Relaxed structures: TiPdSi2

Films of TiPdSi2 with (100) faces were cut to different thicknesses. Each has the bulk's composition, and bare surfaces. Indices refer to the conventional cell of the ordered crystal (Pmn21). The in-plane lattice was held at the bulk's, and all atoms relaxed.

The (100) surface of TiPdSi2 (Pmn21), 9.8 Å film, relaxed in PBEsol (VASP):
20
Lattice="5.724 0 0 0 5.0417 0 0 0 20.8214" pbc="T T F"
Si 4.238 3.187 6.427
Si 0.862 4.41 6.403
Pd 0.551 1.83 6.488
Ti 3.386 0.639 6.771
Ti 2.378 3.204 8.268
Si 1.565 0.698 8.447
Si 4.758 1.832 8.482
Pd 5.178 4.323 8.606
Ti 3.297 0.724 10.411
Pd 0.591 1.926 10.411
Si 3.873 3.233 10.411
Si 1.196 4.286 10.411
Pd 5.178 4.323 12.215
Si 4.758 1.832 12.339
Si 1.565 0.698 12.374
Ti 2.378 3.204 12.553
Ti 3.386 0.639 14.05
Pd 0.551 1.83 14.333
Si 4.238 3.187 14.394
Si 0.862 4.41 14.419
